Relaxed structures: PtGe

Shear strain was applied to PtGe between [001] and [100]. The strain is the decrease of the right angle between them, in hundredths of a radian. Only the atoms relaxed in the strained cells.

PtGe (Pnma), +1.2% shear strain between [001] and [100], relaxed in PBE (GPAW):
{"group": "P2_1/m", "cell": {"a": 5.823, "b": 3.744, "c": 6.181, "beta": 90.69}, "sites": [["Ge", "2e", 0.1868, 0.75, 0.5878], ["Ge", "2e", 0.314, 0.25, 0.0879], ["Pt", "2e", 0.0018, 0.25, 0.807], ["Pt", "2e", 0.4984, 0.75, 0.308]]}

PtGe (Pnma), +2.4% shear strain between [001] and [100], relaxed in PBE (GPAW):
{"group": "P2_1/m", "cell": {"a": 5.823, "b": 3.744, "c": 6.182, "beta": 91.38}, "sites": [["Ge", "2e", 0.1872, 0.75, 0.5878], ["Ge", "2e", 0.3145, 0.25, 0.0881], ["Pt", "2e", 0.0019, 0.25, 0.8065], ["Pt", "2e", 0.4985, 0.75, 0.3085]]}

PtGe (Pnma), +3.6% shear strain between [001] and [100], relaxed in PBE (GPAW):
{"group": "P2_1/m", "cell": {"a": 5.823, "b": 3.744, "c": 6.182, "beta": 92.06}, "sites": [["Ge", "2e", 0.1876, 0.75, 0.5879], ["Ge", "2e", 0.315, 0.25, 0.0883], ["Pt", "2e", 0.0018, 0.25, 0.8061], ["Pt", "2e", 0.4987, 0.75, 0.309]]}
